Relaxed structures: Cs2Pt3Te4

In Cs2Pt3Te4, every Cs atom was replaced by Na, K or Rb. Each began in the structure of Cs2Pt3Te4, and the atoms and the lattice relaxed within its symmetry.

Cs2Pt3Te4 (Fmmm), relaxed in LDA (VASP):
{"group": "Fmmm", "cell": {"a": 6.849, "b": 12.06, "c": 13.638}, "sites": [["Cs", "8i", 0, 0, 0.3635], ["Pt", "4a", 0, 0, 0], ["Pt", "8e", 0.25, 0.25, 0], ["Te", "16m", 0, 0.1658, 0.1234]]}

Na2Pt3Te4 (Fmmm), unstable to distortion according to a learned potential, relaxed in PBEsol (our DFT code):
{"group": "Fmmm", "cell": {"a": 5.7, "b": 12.205, "c": 13.297}, "sites": [["Na", "8h", 0, 0.1291, 0.5], ["Pt", "4a", 0, 0, 0], ["Pt", "8d", 0.25, 0, 0.25], ["Te", "16m", 0, 0.1431, 0.1473]]}

K2Pt3Te4 (Fmmm), relaxed in r2SCAN (our DFT code):
{"group": "Fmmm", "cell": {"a": 6.614, "b": 12.503, "c": 13.4}, "sites": [["K", "8i", 0, 0, 0.3674], ["Pt", "4a", 0, 0, 0], ["Pt", "8e", 0.25, 0.25, 0], ["Te", "16m", 0, 0.1596, 0.1276]]}

K2Pt3Te4 (Fmmm), relaxed in PBEsol (our DFT code):
{"group": "Fmmm", "cell": {"a": 6.526, "b": 12.443, "c": 12.994}, "sites": [["K", "8i", 0, 0, 0.3678], ["Pt", "4a", 0, 0, 0], ["Pt", "8e", 0.25, 0.25, 0], ["Te", "16m", 0, 0.1596, 0.1315]]}

Rb2Pt3Te4 (Fmmm), relaxed in PBEsol (our DFT code):
{"group": "Fmmm", "cell": {"a": 6.802, "b": 12.159, "c": 13.512}, "sites": [["Pt", "4a", 0, 0, 0], ["Pt", "8e", 0.25, 0.25, 0], ["Rb", "8i", 0, 0, 0.366], ["Te", "16m", 0, 0.1642, 0.1254]]}

Rb2Pt3Te4 (Fmmm), relaxed in LDA (VASP):
{"group": "Fmmm", "cell": {"a": 6.607, "b": 12.263, "c": 13.017}, "sites": [["Pt", "4a", 0, 0, 0], ["Pt", "8e", 0.25, 0.25, 0], ["Rb", "8i", 0, 0, 0.3675], ["Te", "16m", 0, 0.1617, 0.1306]]}

Rb2Pt3Te4 (Fmmm), held on the lattice of Cs2Pt3Te4, relaxed in r2SCAN (our DFT code):
{"group": "Fmmm", "cell": {"a": 7.035, "b": 12.193, "c": 14.574}, "sites": [["Pt", "4a", 0, 0, 0], ["Pt", "8e", 0.25, 0.25, 0], ["Rb", "8i", 0, 0, 0.3676], ["Te", "16m", 0, 0.166, 0.1157]]}

Rb2Pt3Te4 (Fmmm), held on the lattice of Cs2Pt3Te4, relaxed in PBEsol (our DFT code):
{"group": "Fmmm", "cell": {"a": 6.958, "b": 12.085, "c": 14.101}, "sites": [["Pt", "4a", 0, 0, 0], ["Pt", "8e", 0.25, 0.25, 0], ["Rb", "8i", 0, 0, 0.367], ["Te", "16m", 0, 0.1662, 0.1194]]}
